Relaxed structures: MgZn3O4

One point defect at a time was put into MgZn3O4: O vacancy (site 4 of 8); Mg vacancy (site 1 of 2). The perfect cell has 32 atoms. Its lattice was held, and the atoms relaxed.

A neutral O vacancy (site 4 of 8) in MgZn3O4 (Cm), 32-atom cell, relaxed in PBE:
31
Lattice="-1.4666 3.2914 5.483 1.4666 3.2914 -5.483 -10.8973 -1.6457 0.0033" pbc="T T T"
Zn -1.57 3.286 -4.339
O 0.395 3.292 -3.818
Zn -4.576 3.292 -3.201
Zn -7.375 1.758 -3.042
O -2.642 3.293 -2.666
O -5.44 1.653 -2.453
Zn -10.396 1.65 -1.81
Mg -2.303 1.643 -1.633
Mg -2.294 4.939 -1.624
O -8.452 1.627 -1.303
O -0.378 1.645 -1.061
O -0.375 4.938 -1.057
Zn -5.331 1.639 -0.455
Zn -5.338 4.943 -0.458
Zn -8.11 3.291 -0.225
Zn -8.182 0 -0.08
O -3.375 4.939 0.049
O -3.363 1.644 0.052
O -6.19 0.001 0.294
O -6.165 3.29 0.29
Mg -0.319 1.648 0.909
Mg -11.13 3.291 0.938
Zn -3.049 3.297 1.145
O -9.202 3.291 1.459
O -1.079 3.292 1.664
Zn -6.072 3.29 2.279
Zn -8.844 1.529 2.438
O -4.124 3.29 2.815
O -6.911 1.638 3.028
Zn -11.861 1.642 3.672
O -9.918 1.664 4.18

A neutral Mg vacancy (site 1 of 2) in MgZn3O4 (Cm), 32-atom cell, spin-polarized, relaxed in PBE:
31
Lattice="-1.4666 3.2914 5.483 1.4666 3.2914 -5.483 -10.8973 -1.6457 0.0033" pbc="T T T"
Zn -1.553 3.28 -4.34
O 0.288 3.464 -3.742
Zn -4.582 3.289 -3.198
Zn -7.39 1.636 -2.974
O -2.666 3.287 -2.671
O -5.435 1.658 -2.436
Zn 0.475 3.282 -1.828
Mg -2.311 1.642 -1.632
Mg -2.305 4.94 -1.627
O -8.476 1.642 -1.296
O -0.361 4.938 -1.232
O -0.379 1.644 -1.082
Zn -5.315 1.65 -0.446
Zn -5.322 4.933 -0.443
Zn -8.103 0 -0.224
Zn -8.157 3.29 -0.22
O -3.388 1.645 0.045
O -3.386 4.938 0.059
O -6.172 0 0.292
O -6.18 3.291 0.276
Mg -11.1 0.004 0.889
Zn -3.027 3.302 1.148
O -9.194 0.001 1.447
O -9.006 3.289 1.506
O -1.183 3.124 1.74
Zn -6.084 3.293 2.273
Zn -8.851 1.654 2.512
O -4.154 3.295 2.808
O -6.893 1.633 3.051
Zn -0.988 3.3 3.654
O -9.94 1.648 4.187
